Relaxed structures: GdGa2AlO6

A uniaxial stress strained GdGa2AlO6 along [0001]. Positive strain is tensile. Indices refer to the conventional cell of the ordered crystal (R3). The atoms and the rest of the lattice relaxed, so that the only stress is the imposed one.

GdGa2AlO6 (R3), -1.5% uniaxial strain along [0001], spin-polarized, relaxed in PBEsol (VASP):
{"group": "R3", "cell": {"a": 5.158, "c": 13.348}, "sites": [["Al", "3a", 0, 0, 0.6522], ["Ga", "3a", 0, 0, 0.1433], ["Ga", "3a", 0, 0, 0.3542], ["Gd", "3a", 0, 0, 0.8837], ["O", "9b", 0.0131, 0.5886, 0.9151], ["O", "9b", 0.0163, 0.3703, 0.4071]]}

GdGa2AlO6 (R3), -0.75% uniaxial strain along [0001], spin-polarized, relaxed in PBEsol (VASP):
{"group": "R3", "cell": {"a": 5.15, "c": 13.449}, "sites": [["Al", "3a", 0, 0, 0.3475], ["Ga", "3a", 0, 0, 0.6463], ["Ga", "3a", 0, 0, 0.8568], ["Gd", "3a", 0, 0, 0.1175], ["O", "9b", 0.0366, 0.3499, 0.926], ["O", "9b", 0.0913, 0.7449, 0.4179]]}

GdGa2AlO6 (R3), +0.75% uniaxial strain along [0001], spin-polarized, relaxed in PBEsol (VASP):
{"group": "R3", "cell": {"a": 5.134, "c": 13.653}, "sites": [["Al", "3a", 0, 0, 0.3469], ["Ga", "3a", 0, 0, 0.6475], ["Ga", "3a", 0, 0, 0.8569], ["Gd", "3a", 0, 0, 0.1196], ["O", "9b", 0.0359, 0.3503, 0.9257], ["O", "9b", 0.0913, 0.7451, 0.4173]]}

GdGa2AlO6 (R3), +1.5% uniaxial strain along [0001], spin-polarized, relaxed in PBEsol (VASP):
{"group": "R3", "cell": {"a": 5.127, "c": 13.754}, "sites": [["Al", "3a", 0, 0, 0.3466], ["Ga", "3a", 0, 0, 0.648], ["Ga", "3a", 0, 0, 0.8571], ["Gd", "3a", 0, 0, 0.1206], ["O", "9b", 0.0355, 0.3504, 0.9255], ["O", "9b", 0.0912, 0.7451, 0.417]]}

GdGa2AlO6 (R3), +1.5% uniaxial strain along [0001], other dimensions held, spin-polarized, relaxed in PBEsol (VASP):
{"group": "R3", "cell": {"a": 5.142, "c": 13.754}, "sites": [["Al", "3a", 0, 0, 0.6532], ["Ga", "3a", 0, 0, 0.1428], ["Ga", "3a", 0, 0, 0.3519], ["Gd", "3a", 0, 0, 0.8793], ["O", "9b", 0.013, 0.589, 0.9164], ["O", "9b", 0.0171, 0.3688, 0.4078]]}
